Ag2BiAsSe4 (Imma)

The starting structure is a calculated one from the Alexandria database (agm004786447).

Method
VASP relaxed the cell in r2SCAN, with PBE PAW potentials (As, Se, Ag, Bi_d), a 450 eV cutoff, Gaussian smearing of 0.1 eV. A copy was also relaxed with PBEsol (VASP) and the machine-learned potential SevenNet-l3i5.

Computing times, on virtual CPUs of a shared Intel Xeon server
Method | k-points | One run
r2SCAN (VASP) | 6×6×6 | not given
r2SCAN (GPAW) | 6×6×6 | 10 min on 8 CPUs
PBEsol (VASP) | 6×6×6 | not given
TASK (VASP) | 6×6×6 | not given
HSE06 (VASP) | 6×6×6 | not given
SevenNet-l3i5 | n/a | under 1 s on 1 CPU
One run is the wall time to compute the 16-atom cell from scratch, at fixed geometry with those k-points, plus any analysis of its bands, orbitals and charges, which differs between methods. HSE06 (VASP) takes its exact exchange from every second k-point along each axis.

A machine-learned potential finds that this structure, once disturbed, distorts and gains at least 23 meV per atom. The density of states is a broadened average over interpolated bands, and can be 20% or more from the value at the Fermi level itself.

Structure
{"space_group": "Imma (No. 74)", "abc_angstrom": [7.973, 8.181, 11.395], "angles": [90, 90, 90], "sites": [["As", "4c", 0.25, 0.25, 0.25], ["Se", "8h", 0, 0.013, 0.2443], ["Se", "8i", 0.2392, 0.25, 0.0059], ["Ag", "4a", 0, 0, 0], ["Ag", "4d", 0.25, 0.25, 0.75], ["Bi", "4b", 0, 0, 0.5]]}

Properties
Formation energy (eV/atom): r2SCAN gives −0.179, PBEsol gives −0.152, SevenNet-l3i5 gives −0.160
Volume per atom (Å³): r2SCAN gives 23.23, PBEsol gives 22.28, SevenNet-l3i5 gives 23.65
Bulk modulus (GPa): SevenNet-l3i5 gives 61
Density of states within 0.4 eV of E_F (states/eV per atom): r2SCAN gives 0.11, PBEsol gives 0.18

It has no band gap in r2SCAN, and the states at the Fermi level are mainly Se p and Ag d.

Stability
At 0 K, SevenNet-l3i5 finds it unstable, with imaginary vibration at the zone centre (down to 108i cm⁻¹).